Computed properties of Ag2Sb2TeSe (Pmc21)

This crystal was derived from AgSbS (Pnma) by replacing S by Te, then making a 1 + 1 superlattice of Te and Se (010) planes (on the ordered crystal's own axes).

Method
Structure relaxed by r2SCAN in the program VASP. Also run on that structure: LAK (VASP). Relaxed separately: PBEsol (VASP) and the machine-learned potential PET-OMat-S.

Computing times, on virtual CPUs of a shared Intel Xeon server
Method | k-points | One run
r2SCAN (VASP) | 7×5×3 | not given
r2SCAN (GPAW) | 7×5×3 | 5.4 min on 8 CPUs
PBEsol (VASP) | 7×5×3 | not given
MS-PBEl (VASP) | 7×5×3 | not given
LAK (VASP) | 7×5×3 | not given
HSE06 (VASP) | 8×6×4 | not given
PET-OMat-S | n/a | under 1 s on 1 CPU
One run is the wall time to compute the 12-atom cell from scratch, at fixed geometry with those k-points, plus any analysis of its bands, orbitals and charges, which differs between methods. HSE06 (VASP) takes its exact exchange from every second k-point along each axis.

Spin-orbit coupling is left out of the properties listed below, though the crystal holds Sb and Te. The density of states is a broadened average over interpolated bands, and can be 20% or more from the value at the Fermi level itself.

Structure
The crystal is orthorhombic (Pmc21). Its primitive cell in POSCAR format:
Ag2Sb2TeSe
1.0
0 0 4.4465
6.4353 0 0
0 13.1309 0
Se Te Ag Sb
2 2 4 4
Direct
0.25 0.6767 0.6609
0.25 0.8233 0.1609
0.75 0.3266 0.3306
0.75 0.1734 0.8306
0.25 0.9164 0.8267
0.75 0.0407 0.1713
0.75 0.4593 0.6713
0.25 0.5836 0.3267
0.25 0.6379 0.9867
0.75 0.3524 0.0238
0.75 0.1476 0.5238
0.25 0.8621 0.4867

Properties
Property | r2SCAN | PBEsol | PET-OMat-S | LAK
Band gap (eV) | 0.00 | 0.00 | n/a | 0.12
Formation energy (eV/atom) | −0.095 | −0.010 | −0.078 | n/a
Volume per atom (Å³) | 31.31 | 30.17 | 31.99 | n/a
Bulk modulus (GPa) | n/a | n/a | 33 | n/a
Density of states within 0.4 eV of E_F (states/eV per atom) | 0.09 | 0.14 | n/a | n/a

It has no band gap in r2SCAN.

Stability
At 0 K, PET-OMat-S finds no imaginary vibration in a supercell of 48 atoms.